Crystal record: Mg3CdCu4O8 (Amm2)

Mg3CdCu4O8 was modelled from Mg3CdZn4O8 (Pm; itself made from MgZnO2 by substitution) by replacing Zn by Cu.

PBE: plane-wave DFT, gave the structure
SevenNet-0: machine-learned potential, relaxed for itself

Computing times, on virtual CPUs of a shared Intel Xeon (Granite Rapids) server
Method | k-points | One run
PBE | 4×9×4 | 3.5 min on 1 CPU
r2SCAN | 4×9×4 | 2.1 min on 1 CPU
SevenNet-0 | n/a | under 1 s on 1 CPU
One run is the wall time to compute the 16-atom cell from scratch, at fixed geometry with those k-points, plus any analysis of its bands, orbitals and charges, which differs between methods.

The cell's proportions changed by 46% as it relaxed. The density of states is a broadened average over interpolated bands, and can be 20% or more from the value at the Fermi level itself.

The crystal is orthorhombic (Amm2). Its primitive cell in POSCAR format:
Mg3CdCu4O8
1.0
7.3071 0 1.1258
0 -3.7657 0
-1.763 0 -7.1801
O Mg Cu Cd
8 3 4 1
Direct
0.4211 0.5 0.6374
0.8718 0.5 0.6852
0.6698 0 0.4095
0.1155 0 0.4415
0.9196 0.5 0.1359
0.3543 0.5 0.2027
0.1475 0 0.8872
0.643 0 0.914
0.7048 0.5 0.8522
0.9454 0 0.6116
0.1891 0.5 0.3679
0.1201 0.5 0.9354
0.3859 0 0.6697
0.6216 0.5 0.4369
0.8873 0 0.1711
0.4592 0 0.0978

At 0 K, SevenNet-0 finds no imaginary vibration in a supercell of 32 atoms.

Formation energy (eV/atom): PBE gives −1.328
Volume per atom (Å³): PBE gives 11.88, SevenNet-0 gives 11.67
Bulk modulus (GPa): SevenNet-0 gives 92
Density of states within 0.4 eV of E_F (states/eV per atom): PBE gives 0.29

It has no band gap in PBE, and the states at the Fermi level are mainly Cu d and O p.